Relaxed structures from a DFT study of Si on O's site in HfO2 (P42/nmc)

They can include metastable forms and reference structures, such as a clean host or a free molecule. Learned potentials proposed many of the starting structures, and made any amorphous part.

A periodic cell (Hf48O95Si, charge +3, atomic moments summing to 0.8 μB), relaxed in r2SCAN:
144
Lattice="0 -7.1528 10.4038 7.1528 -10.7293 0 7.1528 10.7293 0" pbc="T T T"
O 4.473 0.793 0.187
O 8.04 0.829 0.222
O 8.206 7.808 0.239
O 4.653 -6.363 0.326
O 8.196 -6.079 0.265
O 8.22 -2.673 0.299
O 11.765 -2.651 0.346
O 4.317 -2.648 0.287
O 4.417 4.352 0.281
O 8.086 4.383 0.286
O 12.015 0.939 0.384
Si 6.537 -9.602 0.917
Hf 0.914 -1.114 1.131
Hf 11.582 -4.553 1.236
Hf 4.4 -4.493 1.22
Hf 4.482 2.561 1.224
Hf 7.918 -0.924 1.319
Hf 7.916 2.587 1.262
Hf 8.274 -7.819 1.393
Hf 7.962 -4.377 1.379
Hf 4.355 -0.924 1.353
Hf 11.474 -0.929 1.374
Hf 11.358 2.736 1.442
Hf 7.949 6.116 1.358
O 13.465 -0.297 2.042
O 6.195 -8.341 2.062
O 2.644 -4.504 2.3
O 9.811 -4.283 2.277
O 6.16 -0.938 2.316
O 9.699 -0.876 2.332
O 2.576 -0.763 2.311
O 6.188 2.767 2.3
O 6.198 6.416 2.341
O 10.015 -7.867 2.396
O 6.148 -4.453 2.37
O 9.604 2.761 2.399
O 0.775 -2.5 2.821
O 4.444 0.896 2.826
O 7.917 0.891 2.831
O 4.436 -6.407 2.893
O 7.977 -6.255 2.863
O 11.59 -5.993 2.918
O 7.942 -2.659 2.902
O 4.34 -2.599 2.887
O 11.657 -2.338 2.949
O 11.458 0.979 2.926
O 7.94 4.611 2.943
O 8.1 -9.396 3.083
Hf 6.243 -9.775 3.944
Hf 2.593 -6.226 3.942
Hf 2.555 -2.634 3.907
Hf 6.13 -2.595 3.892
Hf 9.781 -2.624 3.891
Hf 2.672 0.918 3.923
Hf 6.176 0.916 3.931
Hf 9.7 0.917 3.906
Hf 6.159 4.479 3.917
Hf 9.84 -6.229 3.954
Hf 6.197 -6.093 3.963
Hf 13.364 -2.768 3.996
O 6.256 -11.625 4.806
O 6.188 -7.932 4.839
O 2.596 -4.42 4.914
O 9.785 -4.409 4.903
O 2.535 -0.865 4.913
O 6.204 -0.856 4.938
O 9.843 -0.83 4.938
O 6.096 2.696 4.868
O 9.782 -8.018 4.981
O 13.371 -4.52 4.987
O 6.234 -4.355 4.962
O 9.868 2.684 4.962
O 8.004 0.932 5.444
O 4.582 -9.808 5.505
O 4.446 -6.157 5.451
O 7.996 -6.19 5.451
O 11.514 -6.245 5.482
O 0.819 -2.707 5.464
O 11.634 -2.689 5.508
O 4.401 -2.632 5.467
O 8.079 -2.607 5.476
O 4.386 0.877 5.472
O 8.089 4.435 5.516
O 7.897 -9.809 5.558
Hf 4.512 -7.987 6.418
Hf 8.048 -7.991 6.449
Hf 8.047 -11.616 6.494
Hf 11.584 -8.043 6.481
Hf 0.93 -4.471 6.519
Hf 11.634 -4.457 6.529
Hf 4.499 -4.388 6.516
Hf 8.054 -4.383 6.465
Hf 4.47 -0.882 6.536
Hf 8.08 -0.847 6.511
Hf 11.646 -0.849 6.475
Hf 8.147 2.671 6.552
O 6.267 2.699 7.399
O 6.258 -11.705 7.508
O 9.83 -11.738 7.498
O 2.784 -8.102 7.549
O 6.27 -8.106 7.499
O 13.43 -4.605 7.499
O 9.809 -4.506 7.539
O 6.283 -4.431 7.513
O 6.273 -0.931 7.534
O 9.861 -0.949 7.516
O 9.778 -8.099 7.556
O 2.725 -4.511 7.553
O 4.553 -6.28 8.004
O 8.019 -6.301 8.023
O 8.071 0.854 8.044
O 8.049 -13.505 8.077
O 8.083 -9.965 8.124
O 4.491 -9.949 8.089
O 1.006 -6.352 8.1
O 11.55 -6.335 8.059
O 11.672 -2.844 8.127
O 4.488 -2.72 8.084
O 8.074 -2.711 8.089
O 4.482 0.87 8.072
Hf 13.44 -6.386 8.835
Hf 6.275 -9.9 9.02
Hf 2.814 -6.287 9.008
Hf 9.765 -6.291 9.009
Hf 2.706 -9.927 9.1
Hf 9.859 -9.8 9.128
Hf 6.284 -6.381 9.082
Hf 6.275 -2.771 9.067
Hf 9.867 -2.784 9.072
Hf 2.676 -2.668 9.098
Hf 6.255 0.742 9.087
Hf 6.297 -13.468 9.157
O 6.569 2.514 9.94
O 6.683 -15.296 10.044
O 10.1 -11.6 10.028
O 6.321 -8.15 10.108
O 2.473 -7.998 10.118
O 10.056 -7.971 10.145
O 6.26 -4.56 10.108
O 10.048 -1.036 10.056
O 6.247 -11.595 10.161
O 2.555 -4.606 10.199
O 9.947 -4.583 10.187
O 6.237 -1.016 10.161

A periodic cell (Hf48O95Si, charge +6), relaxed in r2SCAN:
144
Lattice="0 -7.1528 10.4038 7.1528 -10.7293 0 7.1528 10.7293 0" pbc="T T T"
O 8.057 -2.629 0.212
O 8.056 0.848 0.229
O 8.054 4.182 0.215
O 4.65 -6.323 0.34
O 8.053 -6.031 0.281
O 4.202 0.802 0.343
O 11.913 0.803 0.345
O 4.319 4.406 0.339
O 4.117 -2.665 0.412
O 11.986 -2.659 0.404
O 8.058 7.758 0.404
Hf 4.47 2.646 1.346
Hf 11.635 2.644 1.344
Hf 8.056 5.923 1.313
Hf 8.052 -7.755 1.396
Hf 4.458 -4.535 1.354
Hf 11.644 -4.53 1.354
Hf 8.045 -4.31 1.373
Hf 0.901 -1.206 1.436
Hf 4.551 -0.938 1.421
Hf 8.049 -0.901 1.352
Hf 11.55 -0.932 1.421
Hf 8.05 2.533 1.456
O 9.829 -4.474 2.347
O 2.704 -0.931 2.319
O 13.402 -0.931 2.312
O 6.223 2.592 2.309
O 9.878 2.553 2.294
O 6.264 -8.035 2.421
O 9.84 -8.028 2.421
O 2.634 -4.496 2.414
O 6.266 -4.46 2.35
O 6.304 -0.884 2.398
O 9.796 -0.876 2.393
O 6.32 6.221 2.407
O 8.055 -9.858 2.55
O 8.044 -6.3 2.89
O 4.448 -6.242 2.885
O 4.504 -2.673 2.926
O 8.052 -2.69 2.865
O 11.594 -2.686 2.919
O 4.462 0.82 2.94
O 11.642 0.814 2.946
O 8.043 0.884 2.911
O 8.06 4.357 2.865
O 4.494 4.498 2.888
O 0.896 -2.552 3.004
Hf 6.337 -9.847 3.774
Hf 2.618 0.883 3.777
Hf 6.206 -6.352 3.942
Hf 9.886 -6.343 3.93
Hf 6.272 -2.785 3.949
Hf 9.827 -2.788 3.95
Hf 2.731 -2.604 3.942
Hf 13.367 -2.605 3.942
Hf 9.857 0.818 3.949
Hf 6.253 4.607 3.937
Hf 2.698 -6.111 3.95
Hf 6.243 0.815 3.957
O 9.748 2.723 4.84
O 6.108 -11.547 4.927
O 2.802 -0.818 4.939
O 6.345 2.718 4.851
O 6.065 -8.139 4.975
O 10.011 -8.133 4.979
O 6.23 -4.566 4.96
O 9.845 -4.569 4.96
O 2.698 -4.356 5.017
O 13.388 -4.364 5.007
O 6.32 -0.998 4.981
O 9.771 -1.002 4.974
O 8.04 -9.83 5.296
O 8.034 -6.382 5.436
O 8.048 4.665 5.442
O 4.366 -6.26 5.48
O 11.727 -6.263 5.479
O 8.041 -2.812 5.451
O 4.529 -2.693 5.513
O 11.557 -2.701 5.512
O 0.883 -2.559 5.517
O 8.048 0.789 5.494
O 4.14 -9.837 5.63
O 4.773 0.892 5.614
Hf 8.051 2.718 6.013
Hf 8.054 -1.046 6.445
Hf 4.435 -8.056 6.53
Hf 8.05 -8.117 6.478
Hf 11.65 -8.054 6.524
Hf 8.052 -4.581 6.475
Hf 4.465 -4.477 6.51
Hf 11.65 -4.484 6.506
Hf 0.902 -4.287 6.516
Hf 4.554 -0.918 6.504
Hf 11.557 -0.923 6.5
Hf 8.065 -11.543 6.558
O 6.204 -11.487 7.523
O 9.908 -11.496 7.534
O 6.279 -8.097 7.518
O 9.819 -8.088 7.519
O 2.285 -7.64 7.533
O 6.278 -4.496 7.53
O 9.829 -4.5 7.526
O 6.684 3.087 7.54
O 2.664 -4.542 7.614
O 13.443 -4.545 7.612
O 6.325 -0.806 7.628
O 9.781 -0.814 7.632
O 8.058 -9.83 8.013
O 4.553 -6.328 8.035
O 8.051 -6.306 8.035
O 11.559 -6.339 8.035
O 8.053 -2.722 8.041
O 8.056 -13.308 8.096
O 4.465 -2.69 8.108
O 11.648 -2.686 8.105
O 4.349 -9.573 8.208
O 4.605 1.153 8.198
O 8.058 1.159 8.332
Si 8.057 2.83 8.744
O 0.904 -6.184 8.947
Hf 6.249 -9.793 9.023
Hf 9.863 -9.793 9.031
Hf 6.312 -6.344 9.081
Hf 9.793 -6.342 9.076
Hf 2.905 -6.076 9.144
Hf 13.207 -6.082 9.144
Hf 6.275 -2.876 9.08
Hf 9.833 -2.876 9.071
Hf 6.251 -13.326 9.205
Hf 2.705 -2.596 9.201
Hf 2.716 -10.119 9.29
Hf 6.238 0.615 9.286
O 2.171 -8.025 9.969
O 6.789 2.705 9.97
O 6.073 -11.494 10.133
O 10.043 -11.496 10.133
O 6.016 -4.614 10.102
O 10.1 -4.61 10.094
O 6.132 -8.072 10.19
O 9.98 -8.068 10.185
O 6.249 -1.161 10.227
O 9.863 -1.167 10.234
O 6.48 -15.162 10.251
O 2.476 -4.43 10.251

A periodic cell (Hf48O95Si, charge +5, atomic moments summing to 0.7 μB), relaxed in r2SCAN:
144
Lattice="0 -7.1528 10.4038 7.1528 -10.7293 0 7.1528 10.7293 0" pbc="T T T"
O 8.125 -2.696 0.204
O 8.154 0.783 0.24
O 8.136 4.197 0.22
O 4.682 -6.336 0.339
O 8.041 -6.05 0.272
O 4.308 0.783 0.284
O 11.905 0.773 0.315
O 4.437 4.324 0.288
O 4.139 -2.67 0.38
O 12.024 -2.68 0.399
O 8.071 7.759 0.377
Hf 4.449 -4.557 1.327
Hf 11.643 -4.559 1.304
Hf 8.053 -0.954 1.325
Hf 4.455 2.579 1.331
Hf 11.606 2.617 1.307
Hf 8.052 5.921 1.294
Hf 8.029 -7.766 1.411
Hf 8.017 -4.355 1.374
Hf 0.902 -1.204 1.403
Hf 4.559 -0.958 1.403
Hf 11.542 -0.956 1.404
Hf 7.985 2.505 1.405
O 9.848 2.527 2.229
O 9.83 -4.473 2.283
O 2.701 -0.932 2.275
O 13.404 -0.929 2.29
O 6.188 2.571 2.335
O 6.231 -8.041 2.411
O 9.851 -8.031 2.438
O 2.627 -4.493 2.394
O 6.243 -4.483 2.359
O 6.307 -0.904 2.374
O 9.787 -0.904 2.385
O 6.317 6.21 2.373
O 8.05 -9.849 2.549
O 8.037 -6.299 2.897
O 4.418 -6.246 2.873
O 4.499 -2.675 2.897
O 8.037 -2.719 2.862
O 11.591 -2.69 2.905
O 4.447 0.798 2.91
O 11.625 0.798 2.919
O 8.021 0.877 2.893
O 8.037 4.352 2.851
O 4.481 4.518 2.864
O 0.887 -2.555 2.976
Hf 6.316 -9.853 3.753
Hf 2.611 0.882 3.778
Hf 6.178 -6.36 3.93
Hf 9.893 -6.356 3.931
Hf 2.669 -6.115 3.931
Hf 6.26 -2.797 3.939
Hf 9.821 -2.788 3.926
Hf 2.726 -2.619 3.905
Hf 13.359 -2.598 3.921
Hf 6.231 0.825 3.942
Hf 9.833 0.806 3.92
Hf 6.238 4.608 3.917
O 6.335 2.725 4.845
O 9.729 2.717 4.793
O 6.067 -11.545 4.902
O 6.031 -8.151 4.947
O 9.824 -4.571 4.922
O 6.296 -1.005 4.95
O 2.823 -0.836 4.884
O 9.991 -8.14 4.983
O 6.227 -4.58 4.97
O 2.672 -4.358 4.998
O 13.389 -4.361 4.985
O 9.747 -1.014 4.955
O 8.033 -9.842 5.286
O 8.017 -6.395 5.445
O 8.015 -2.823 5.448
O 8.038 4.665 5.437
O 4.348 -6.261 5.455
O 11.709 -6.26 5.458
O 4.526 -2.723 5.472
O 11.544 -2.705 5.504
O 0.869 -2.541 5.489
O 8.033 0.784 5.467
O 4.107 -9.853 5.611
O 4.767 0.907 5.595
Hf 8.047 2.713 5.998
Hf 8.043 -1.05 6.428
Hf 4.45 -8.068 6.5
Hf 8.08 -8.13 6.481
Hf 11.674 -8.057 6.536
Hf 8.023 -4.59 6.479
Hf 4.463 -4.488 6.496
Hf 11.628 -4.483 6.5
Hf 0.878 -4.269 6.487
Hf 4.57 -0.937 6.463
Hf 11.556 -0.927 6.496
Hf 8.082 -11.542 6.558
O 9.929 -11.372 7.429
O 6.22 -11.514 7.508
O 6.296 -8.149 7.485
O 9.831 -8.076 7.524
O 2.297 -7.647 7.492
O 9.807 -4.455 7.478
O 6.668 3.088 7.514
O 2.656 -4.514 7.591
O 6.236 -4.532 7.562
O 13.435 -4.517 7.596
O 9.755 -0.838 7.618
O 6.341 -0.708 7.57
O 8.068 -9.843 8.018
O 4.57 -6.444 7.982
O 8.047 -6.311 8.049
O 11.557 -6.3 8.015
O 7.987 -2.732 8.041
O 4.495 -2.563 8.023
O 8.098 -13.312 8.078
O 11.642 -2.672 8.105
O 4.362 -9.634 8.17
O 4.63 1.22 8.213
O 8.083 1.187 8.313
Si 8.105 2.856 8.726
O 0.925 -6.165 8.867
Hf 9.89 -9.865 9.02
Hf 6.259 -9.822 8.995
Hf 9.793 -2.877 9.04
Hf 6.29 -6.364 9.073
Hf 9.797 -6.395 9.094
Hf 13.218 -6.089 9.118
Hf 2.952 -6.028 9.103
Hf 6.213 -2.942 9.114
Hf 6.267 -13.342 9.185
Hf 2.773 -2.784 9.193
Hf 2.728 -10.119 9.27
Hf 6.265 0.62 9.254
O 10.163 -11.593 10.043
O 2.202 -8.008 9.954
O 10.143 -4.617 10.024
O 6.828 2.732 9.95
O 6.09 -11.507 10.13
O 6.484 -15.184 10.232
O 6.194 -8.116 10.173
O 10.016 -8.125 10.178
O 6.279 -4.666 10.196
O 6.283 -1.172 10.179
O 9.899 -1.161 10.208
O 2.368 -4.506 10.343

A periodic cell (Hf20O39Si, charge -2), relaxed in r2SCAN:
60
Lattice="3.5764 7.1528 -5.2019 3.5764 7.1528 5.2019 7.1528 -3.5764 -5.2019" pbc="T T T"
O 9.908 2.461 -8.064
O 8.322 4.485 -7.628
Hf 6.523 4.458 -6.633
Hf 9.99 4.322 -6.445
O 9.833 6.185 -5.676
O 9.723 2.538 -5.533
O 6.252 2.775 -5.466
O 6.28 6.047 -5.275
O 7.94 0.828 -4.981
O 8.149 4.412 -5.011
O 8.018 7.89 -4.899
O 11.421 7.987 -4.884
O 4.172 4.363 -4.781
Hf 11.644 6.177 -4.022
Hf 8.166 9.723 -4.003
Hf 11.735 9.773 -3.957
Hf 8.074 2.659 -3.922
Hf 8.032 6.126 -3.902
Hf 8.319 -0.668 -3.661
Hf 4.445 2.608 -3.703
Hf 4.675 5.938 -3.728
O 6.285 -0.421 -3.069
O 9.847 6.045 -3.081
O 9.909 2.777 -3.015
O 6.295 2.564 -2.916
O 2.584 2.918 -2.907
O 9.872 10.022 -2.874
O 6.559 10.116 -2.772
O 6.358 6.289 -2.659
O 7.921 4.368 -2.431
O 8.109 8.153 -2.38
O 8.163 0.977 -2.293
O 11.467 8.089 -2.325
O 4.357 1.186 -2.172
O 4.523 4.393 -2.143
O 4.606 8.345 -2.142
O 8.187 12.04 -2.034
Hf 9.861 4.433 -1.654
Hf 6.263 0.865 -1.384
Hf 2.544 4.394 -1.373
Hf 6.387 8.033 -1.237
Hf 9.785 8.13 -1.225
Hf 6.376 11.633 -1.216
Hf 2.601 0.775 -1.053
Hf 6.294 4.472 -1.124
O 9.242 6.274 -0.669
O 9.318 2.657 -0.499
O 6.122 2.606 -0.31
O 6.074 9.791 -0.28
O 2.829 2.719 -0.184
O 6.267 6.325 -0.148
O 4.357 7.912 0.294
O 7.989 8.133 0.321
Si 0.45 0.877 0.434
O 7.728 4.395 0.355
O 4.662 4.486 0.487
Hf 8.219 6.164 1.167
Hf 4.709 6.234 1.459
O 6.53 6.252 2.451
O 4.658 8.042 2.748

A periodic cell (Hf20O39Si, charge +6), relaxed in HSE06:
60
Lattice="3.5764 7.1528 -5.2019 3.5764 7.1528 5.2019 7.1528 -3.5764 -5.2019" pbc="T T T"
O 9.739 2.964 -8.175
O 7.876 4.714 -7.606
Hf 9.89 4.53 -6.661
Hf 6.286 4.309 -6.334
O 5.748 6.321 -5.684
O 9.756 2.695 -5.538
O 6.342 2.578 -5.273
O 9.936 6.361 -5.306
O 7.978 7.943 -5.055
O 7.949 4.561 -5.014
O 8.106 0.909 -4.948
O 4.471 4.288 -4.861
O 11.855 8.168 -4.92
Hf 11.652 6.365 -3.968
Hf 4.45 2.498 -3.9
Hf 8.043 2.766 -3.918
Hf 8.046 9.678 -3.923
Hf 4.452 6.092 -3.769
Hf 8.203 6.239 -3.817
Hf 8.168 -0.69 -3.686
Hf 11.452 9.889 -3.748
O 6.318 6.28 -2.955
O 10.219 3.145 -2.905
O 6.336 -0.859 -2.712
O 2.696 2.659 -2.679
O 6.21 2.673 -2.737
O 9.92 6.156 -2.701
O 4.56 8.082 -2.693
O 9.713 9.947 -2.651
O 6.415 9.917 -2.615
O 4.551 0.782 -2.484
O 8.178 0.992 -2.357
O 7.968 4.414 -2.448
O 8.142 7.975 -2.448
O 11.583 8.089 -2.387
O 4.377 4.663 -2.269
O 8.057 11.987 -2.157
Hf 6.297 7.962 -1.413
Hf 6.304 0.884 -1.322
Hf 2.905 1.017 -1.311
Hf 6.197 4.324 -1.311
Hf 9.577 4.605 -1.252
Hf 2.574 4.336 -1.198
Hf 9.851 7.978 -1.215
Hf 6.304 11.429 -1.089
O 6.767 13.478 -0.468
O 6.247 6.176 -0.312
O 6.232 2.584 -0.096
O 4.421 8.084 -0.072
O 6.227 9.699 -0.068
O 2.568 2.568 0.01
O 9.858 6.232 -0.014
O 8.036 7.981 0.12
O 4.388 4.309 0.214
O 8.048 4.39 0.188
Hf 4.426 6.255 0.777
Hf 8.124 6.239 1.292
O 5.758 6.798 2.28
Si 4.455 6.49 3.483
O 4.449 8.184 3.802

A periodic cell (Hf20O39Si, charge +5, net moment 1 μB), relaxed in HSE06:
60
Lattice="3.5764 7.1528 -5.2019 3.5764 7.1528 5.2019 7.1528 -3.5764 -5.2019" pbc="T T T"
O 9.756 3.025 -8.193
O 7.85 4.713 -7.622
Hf 9.884 4.537 -6.661
Hf 6.276 4.309 -6.331
O 5.767 6.324 -5.691
O 9.771 2.671 -5.548
O 6.356 2.583 -5.257
O 9.953 6.372 -5.323
O 7.987 7.87 -5.076
O 7.984 4.546 -5.034
O 8.111 0.901 -4.928
O 4.483 4.289 -4.857
O 11.938 8.186 -4.862
Hf 11.647 6.383 -3.995
Hf 8.041 9.637 -3.987
Hf 4.429 2.504 -3.881
Hf 8.064 2.755 -3.917
Hf 4.457 6.123 -3.782
Hf 8.205 6.211 -3.81
Hf 11.452 9.889 -3.709
Hf 8.176 -0.674 -3.632
O 6.318 6.324 -2.986
O 10.204 3.162 -2.913
O 6.318 -0.87 -2.721
O 2.644 2.666 -2.709
O 6.22 2.651 -2.744
O 9.931 6.145 -2.713
O 4.571 8.101 -2.68
O 4.509 0.713 -2.565
O 6.445 9.922 -2.6
O 9.687 9.937 -2.624
O 8.156 7.959 -2.471
O 7.935 4.413 -2.447
O 8.171 1.001 -2.323
O 4.37 4.703 -2.283
O 11.597 8.112 -2.349
O 8.061 12.016 -2.155
Hf 6.318 7.958 -1.423
Hf 6.185 0.903 -1.346
Hf 2.926 1.067 -1.326
Hf 6.14 4.245 -1.279
Hf 9.566 4.6 -1.261
Hf 2.617 4.274 -1.172
Hf 9.855 8 -1.219
Hf 6.31 11.44 -1.082
O 6.779 13.484 -0.473
O 6.257 6.156 -0.318
O 4.423 8.083 -0.085
O 6.226 9.697 -0.072
O 6.302 2.547 -0.025
O 9.822 6.243 -0.04
O 2.521 2.535 0.081
O 8.025 8.004 0.093
O 4.411 4.319 0.243
O 8.058 4.363 0.183
Hf 4.426 6.271 0.779
Hf 8.112 6.227 1.241
O 5.726 6.844 2.273
Si 4.475 6.515 3.492
O 4.447 8.197 3.838

A periodic cell (Hf20O39Si, charge +4), relaxed in HSE06:
60
Lattice="3.5764 7.1528 -5.2019 3.5764 7.1528 5.2019 7.1528 -3.5764 -5.2019" pbc="T T T"
Si 10.06 4.499 -9.399
O 9.848 3.134 -8.359
O 7.936 4.479 -7.556
Hf 6.226 4.463 -6.48
Hf 9.876 4.47 -6.465
O 13.823 9.888 -5.692
O 9.904 2.624 -5.627
O 10.007 6.308 -5.581
O 6.319 2.631 -5.414
O 6.179 6.358 -5.4
O 8.141 0.916 -4.96
O 4.531 4.358 -5.002
O 8.085 4.524 -4.993
O 8.177 8.101 -5.031
O 11.778 8.107 -4.98
Hf 4.515 2.563 -4.014
Hf 7.968 2.74 -3.961
Hf 4.598 6.122 -3.961
Hf 11.743 6.189 -3.948
Hf 8.064 6.318 -3.932
Hf 8.233 -0.79 -3.832
Hf 8.071 9.785 -3.815
Hf 11.48 9.757 -3.797
O 6.268 -1.33 -3.14
O 9.81 2.715 -3.016
O 9.877 6.242 -2.989
O 2.853 2.627 -2.773
O 6.183 2.706 -2.778
O 6.31 6.224 -2.824
O 9.786 9.76 -2.733
O 6.369 9.864 -2.74
O 4.646 0.668 -2.419
O 8.023 0.806 -2.385
O 7.981 4.44 -2.416
O 4.339 4.688 -2.416
O 8.075 7.959 -2.39
O 11.721 8.105 -2.403
O 8.081 11.65 -2.432
O 4.582 8.099 -2.275
Hf 9.852 4.436 -1.669
Hf 2.829 0.851 -1.45
Hf 6.128 4.476 -1.466
Hf 6.296 7.965 -1.281
Hf 9.886 7.954 -1.304
Hf 6.308 11.591 -1.286
Hf 6.358 1.03 -1.184
Hf 2.651 4.277 -1.189
O 10.161 6.131 -0.418
O 6.337 6.089 -0.185
O 6.307 9.767 -0.19
O 2.507 2.45 -0.142
O 6.451 2.824 -0.146
O 4.385 4.305 0.155
O 8.147 7.931 0.187
O 8.523 4.432 0.326
O 4.522 7.964 0.272
Hf 4.426 6.121 1.196
Hf 7.872 6.253 1.357
O 6.176 6.314 2.385
O 4.569 8.166 2.847

A periodic cell (Hf20O39Si, charge +3, net moment 1 μB), relaxed in HSE06:
60
Lattice="3.5764 7.1528 -5.2019 3.5764 7.1528 5.2019 7.1528 -3.5764 -5.2019" pbc="T T T"
O 9.838 3.213 -8.361
O 7.891 4.463 -7.546
Hf 9.85 4.501 -6.47
Hf 6.199 4.515 -6.439
O 9.676 2.641 -5.654
O 13.828 9.976 -5.692
O 10.066 6.358 -5.626
O 6.284 2.672 -5.409
O 6.155 6.388 -5.351
O 4.472 4.387 -4.965
O 8.066 4.586 -4.997
O 8.152 8.066 -4.98
O 8.004 0.867 -4.93
O 11.832 8.168 -4.929
Si 6.464 -2.593 -4.292
Hf 7.978 2.744 -4.037
Hf 4.547 6.181 -3.953
Hf 11.681 6.229 -3.99
Hf 4.477 2.594 -3.943
Hf 8.066 9.819 -3.876
Hf 7.96 6.315 -3.848
Hf 8.237 -0.805 -3.716
Hf 11.458 9.792 -3.721
O 6.23 -1.322 -3.148
O 9.773 2.726 -3.026
O 9.842 6.225 -3.009
O 2.757 2.636 -2.781
O 6.201 2.722 -2.794
O 6.216 6.261 -2.762
O 9.724 9.741 -2.705
O 6.411 9.918 -2.703
O 4.639 0.668 -2.425
O 7.908 4.482 -2.424
O 4.246 4.745 -2.42
O 11.676 8.103 -2.362
O 8.073 11.728 -2.369
O 8.017 0.824 -2.328
O 8.044 7.92 -2.337
O 4.583 8.203 -2.241
Hf 9.796 4.444 -1.745
Hf 2.856 0.926 -1.411
Hf 6.006 4.439 -1.425
Hf 9.87 7.974 -1.263
Hf 6.289 1.099 -1.188
Hf 2.642 4.263 -1.162
Hf 6.291 7.961 -1.244
Hf 6.289 11.609 -1.244
O 10.081 6.048 -0.418
O 6.274 9.765 -0.168
O 2.461 2.465 -0.058
O 6.427 2.853 -0.061
O 6.3 6.118 -0.134
O 4.332 4.428 0.234
O 8.141 7.959 0.225
O 8.46 4.426 0.341
O 4.425 7.96 0.262
Hf 4.476 6.206 1.326
Hf 7.858 6.253 1.355
O 6.21 6.327 2.454
O 4.551 8.107 2.814

A periodic cell (Hf20O39Si, charge +2), relaxed in HSE06:
60
Lattice="3.5764 7.1528 -5.2019 3.5764 7.1528 5.2019 7.1528 -3.5764 -5.2019" pbc="T T T"
O 9.783 2.207 -8.137
O 8.071 4.512 -7.622
Hf 6.289 4.613 -6.496
Hf 9.863 4.556 -6.413
O 9.676 2.701 -5.579
O 13.423 9.881 -5.613
O 6.266 2.771 -5.524
O 9.847 6.371 -5.544
O 6.079 6.399 -5.368
O 7.988 4.635 -5.067
O 7.952 0.997 -4.974
O 8.051 8.143 -4.989
O 4.445 4.445 -4.943
O 11.665 8.121 -4.886
Si 6.796 -2.288 -4.224
Hf 7.976 2.844 -4.065
Hf 11.801 10.046 -4.011
Hf 4.536 2.651 -3.93
Hf 11.666 6.325 -3.88
Hf 8.024 6.391 -3.948
Hf 8.265 9.876 -3.873
Hf 8.443 -0.537 -3.827
Hf 4.477 6.173 -3.771
O 6.447 -1.051 -3.063
O 9.77 2.717 -3.015
O 9.772 6.067 -2.982
O 6.282 2.431 -2.944
O 10.01 9.713 -2.867
O 2.794 2.528 -2.849
O 6.305 6.289 -2.775
O 6.476 9.784 -2.745
O 7.852 4.363 -2.526
O 4.552 4.402 -2.374
O 8.149 7.98 -2.382
O 8.102 11.643 -2.352
O 4.576 0.686 -2.346
O 8.165 0.793 -2.247
O 11.615 7.621 -2.213
O 4.475 7.803 -2.167
Hf 9.684 4.381 -1.695
Hf 2.795 0.951 -1.354
Hf 6.354 8.049 -1.355
Hf 6.367 1.028 -1.283
Hf 2.695 4.471 -1.339
Hf 9.908 8.079 -1.29
Hf 6.234 4.618 -1.238
Hf 6.358 11.569 -1.195
O 6.257 2.771 -0.268
O 9.975 5.963 -0.317
O 2.595 2.669 -0.204
O 6.231 9.76 -0.191
O 6.198 6.382 -0.138
O 7.914 4.6 0.073
O 4.441 4.508 0.246
O 8.2 8 0.197
O 4.249 8.072 0.393
Hf 4.476 6.301 1.337
Hf 7.957 6.301 1.328
O 6.261 6.264 2.408
O 4.5 7.947 3.006

A periodic cell (Hf20O39Si, charge +1, net moment 1 μB), relaxed in HSE06:
60
Lattice="3.5764 7.1528 -5.2019 3.5764 7.1528 5.2019 7.1528 -3.5764 -5.2019" pbc="T T T"
O 9.741 2.744 -8.072
O 7.916 4.434 -7.578
Hf 9.736 4.458 -6.596
Hf 6.144 4.513 -6.505
O 6.204 2.677 -5.586
O 10.139 2.756 -5.551
O 10.208 6.134 -5.523
O 13.658 9.874 -5.539
O 6.17 6.27 -5.415
O 8.183 1.241 -5.097
O 4.451 4.347 -5.088
O 8.106 4.597 -5.016
O 8.26 7.984 -5.026
O 11.814 8.009 -4.971
Hf 7.749 -0.347 -3.963
Hf 4.419 2.563 -4.009
Hf 11.522 9.801 -3.968
Hf 8.011 2.915 -3.87
Hf 4.272 5.952 -3.934
Hf 7.788 9.682 -3.879
Hf 11.562 6.195 -3.835
Hf 7.774 6.373 -3.806
Si 5.388 8.255 -3.699
O 6.182 2.915 -3.033
O 9.742 9.685 -3.009
O 6.029 10.196 -2.959
O 2.698 2.558 -2.934
O 9.839 2.831 -2.918
O 9.705 6.284 -2.933
O 6.187 -0.93 -2.806
O 6.081 6.097 -2.699
O 4.304 4.415 -2.462
O 4.565 0.929 -2.382
O 7.925 1.128 -2.405
O 11.623 7.972 -2.426
O 8.022 11.61 -2.448
O 7.967 4.519 -2.347
O 7.955 8.033 -2.299
O 4.59 8.079 -2.137
Hf 9.815 8.09 -1.459
Hf 2.76 0.916 -1.419
Hf 6.073 4.344 -1.415
Hf 2.626 4.488 -1.301
Hf 9.732 4.514 -1.333
Hf 6.214 11.578 -1.327
Hf 6.284 0.77 -1.208
Hf 6.275 7.824 -1.004
O 6.534 2.648 -0.405
O 6.398 9.759 -0.392
O 2.642 2.663 -0.333
O 10.042 6.342 -0.311
O 6.319 5.982 -0.115
O 4.45 4.289 0.149
O 8.341 4.454 0.315
O 8.054 7.886 0.264
O 4.842 7.939 0.559
Hf 4.438 6.061 1.249
Hf 7.951 6.137 1.367
O 6.207 6.31 2.429
O 4.445 8.261 3.16
